Relaxed structures: Mg4GeSiO8

One point defect at a time was put into Mg4GeSiO8: O vacancy (site 3 of 4); O vacancy (site 4 of 4). The perfect cell has 28 atoms. Its lattice was held, and the atoms relaxed.

A neutral O vacancy (site 3 of 4) in Mg4GeSiO8 (P3m1), 28-atom cell, relaxed in r2SCAN (VASP):
27
Lattice="5.9555 0 0 -2.9777 5.1576 0 0 0 9.7112" pbc="T T T"
Si 2.978 1.719 0.378
O 1.693 0.978 1.123
O 4.262 0.978 1.123
O 2.978 3.203 1.123
O 0 3.438 1.404
Mg -1.485 2.581 2.448
Mg 1.485 2.581 2.448
Mg 0 5.154 2.448
O 0 1.865 3.713
O -1.362 4.225 3.713
O 1.362 4.225 3.713
Ge 0 3.438 4.563
Mg 0 0 4.88
Si 2.978 1.719 5.075
O 1.69 0.976 5.919
O 4.265 0.976 5.919
O 2.978 3.206 5.919
O 0 3.438 6.282
Mg 2.978 0.038 7.267
Mg 1.521 2.56 7.267
Mg 4.434 2.56 7.267
O 2.978 1.719 8.468
O 0 1.854 8.576
O -1.372 4.231 8.576
O 1.372 4.231 8.576
Ge 0 3.438 9.386
Mg 0 0 9.655

A neutral O vacancy (site 3 of 4) in Mg4GeSiO8 (P3m1), 28-atom cell, relaxed in PBE (VASP):
27
Lattice="6.0373 0 0 -3.0186 5.2284 0 0 0 9.8124" pbc="T T T"
Si 3.019 1.743 0.387
O 1.721 0.993 1.137
O 4.317 0.993 1.137
O 3.019 3.242 1.137
O 0 3.486 1.418
Mg -1.505 2.617 2.472
Mg 1.505 2.617 2.472
Mg 0 5.224 2.472
O 0 1.894 3.75
O -1.378 4.281 3.75
O 1.378 4.281 3.75
Ge 0 3.486 4.61
Mg 0 0 4.931
Si 3.019 1.743 5.133
O 1.717 0.991 5.983
O 4.32 0.991 5.983
O 3.019 3.246 5.983
O 0 3.486 6.347
Mg 3.019 0.039 7.342
Mg 1.543 2.595 7.342
Mg 4.494 2.595 7.342
O 3.019 1.743 8.562
O 0 1.883 8.664
O -1.388 4.287 8.664
O 1.388 4.287 8.664
Ge 0 3.486 9.482
Mg 0 0 9.744

A neutral O vacancy (site 4 of 4) in Mg4GeSiO8 (P3m1), 28-atom cell, relaxed in r2SCAN (VASP):
27
Lattice="5.9555 0 0 -2.9777 5.1576 0 0 0 9.7112" pbc="T T T"
Si 2.981 1.717 0.346
O 4.302 0.954 1.028
O 1.727 0.948 1.102
O 3.02 3.188 1.102
O 0.021 3.426 1.431
Mg 3.148 0.005 2.402
Mg 4.547 2.428 2.402
Mg 1.529 2.555 2.518
O 3.023 1.693 3.581
O 0.015 1.842 3.727
O 1.39 4.224 3.727
Ge -0.223 3.567 4.478
Mg 5.756 0.115 4.931
Si 2.947 1.737 5.208
O 1.665 0.97 5.915
O 2.97 3.231 5.915
O 4.229 0.997 5.961
O 0.008 3.434 6.246
Mg 2.961 0.004 7.283
Mg 1.482 2.583 7.268
Mg 4.455 2.591 7.283
O 2.966 1.726 8.433
O 0.004 1.857 8.579
O -1.363 4.226 8.585
O 1.372 4.225 8.579
Ge 0.008 3.434 9.406
Mg -2.956 5.145 9.661
